Relaxed structures: Cr3As

One point defect at a time was put into Cr3As: Cr vacancy; As vacancy; Cr-on-As antisite. The perfect cell has 32 atoms. Its lattice was held, and the atoms relaxed.

Cr3As (Pm-3n), relaxed in PBEsol (our DFT code):
{"group": "Pm-3n", "cell": {"a": 4.519}, "sites": [["As", "2a", 0, 0, 0], ["Cr", "6d", 0, 0.25, 0.5]]}

Cr3As (Pm-3n), relaxed in SG4 (VASP):
{"group": "Pm-3n", "cell": {"a": 4.523}, "sites": [["As", "2a", 0, 0, 0], ["Cr", "6d", 0, 0.25, 0.5]]}

A neutral Cr vacancy in Cr3As (Pm-3n), 32-atom cell, spin-polarized, relaxed in PBEsol (our DFT code):
{"group": "I-4m2", "cell": {"a": 9.039, "c": 9.039}, "sites": [["As", "8i", 0, 0.2393, 0.882], ["As", "8i", 0, 0.2473, 0.3765], ["Cr", "2b", 0, 0, 0.5], ["Cr", "2c", 0, 0.5, 0.25], ["Cr", "2d", 0, 0.5, 0.75], ["Cr", "4e", 0, 0, 0.2424], ["Cr", "4f", 0, 0.5, 0.5009], ["Cr", "16j", 0.1249, 0.2524, 0.1273], ["Cr", "16j", 0.125, 0.2523, 0.6266]]}

A neutral Cr vacancy in Cr3As (Pm-3n), 32-atom cell, spin-polarized, relaxed in r2SCAN (our DFT code) (doubtful):
{"group": "I-4m2", "cell": {"a": 9.078, "c": 9.078}, "sites": [["As", "8i", 0, 0.2439, 0.8819], ["As", "8i", 0, 0.2476, 0.3764], ["Cr", "2b", 0, 0, 0.5], ["Cr", "2c", 0, 0.5, 0.25], ["Cr", "2d", 0, 0.5, 0.75], ["Cr", "4e", 0, 0, 0.2351], ["Cr", "4f", 0, 0.5, 0.5005], ["Cr", "16j", 0.1251, 0.251, 0.6273], ["Cr", "16j", 0.1257, 0.2523, 0.127]]}

A neutral As vacancy in Cr3As (Pm-3n), 32-atom cell, relaxed in PBEsol (our DFT code):
{"group": "Im-3", "cell": {"a": 9.039}, "sites": [["As", "6b", 0, 0, 0.5], ["As", "8c", 0.25, 0.25, 0.25], ["Cr", "24g", 0, 0.1211, 0.2418], ["Cr", "24g", 0, 0.375, 0.2492]]}

A neutral As vacancy in Cr3As (Pm-3n), 32-atom cell, relaxed in r2SCAN (our DFT code):
{"group": "Im-3", "cell": {"a": 9.078}, "sites": [["As", "6b", 0, 0, 0.5], ["As", "8c", 0.25, 0.25, 0.25], ["Cr", "24g", 0, 0.1214, 0.2414], ["Cr", "24g", 0, 0.3751, 0.2493]]}

A neutral Cr-on-As antisite in Cr3As (Pm-3n), 32-atom cell, relaxed in PBEsol (our DFT code):
{"group": "Im-3", "cell": {"a": 9.039}, "sites": [["As", "6b", 0, 0, 0.5], ["As", "8c", 0.25, 0.25, 0.25], ["Cr", "2a", 0, 0, 0], ["Cr", "24g", 0, 0.1249, 0.2477], ["Cr", "24g", 0, 0.374, 0.2485]]}

A neutral Cr-on-As antisite in Cr3As (Pm-3n), 32-atom cell, relaxed in SG4 (VASP):
{"group": "Im-3", "cell": {"a": 9.047}, "sites": [["As", "6b", 0, 0, 0.5], ["As", "8c", 0.25, 0.25, 0.25], ["Cr", "2a", 0, 0, 0], ["Cr", "24g", 0, 0.1248, 0.2478], ["Cr", "24g", 0, 0.3741, 0.2486]]}

A neutral Cr-on-As antisite in Cr3As (Pm-3n), 32-atom cell, relaxed in r2SCAN (our DFT code):
{"group": "Im-3", "cell": {"a": 9.078}, "sites": [["As", "6b", 0, 0, 0.5], ["As", "8c", 0.25, 0.25, 0.25], ["Cr", "2a", 0, 0, 0], ["Cr", "24g", 0, 0.1245, 0.2478], ["Cr", "24g", 0, 0.3741, 0.2486]]}
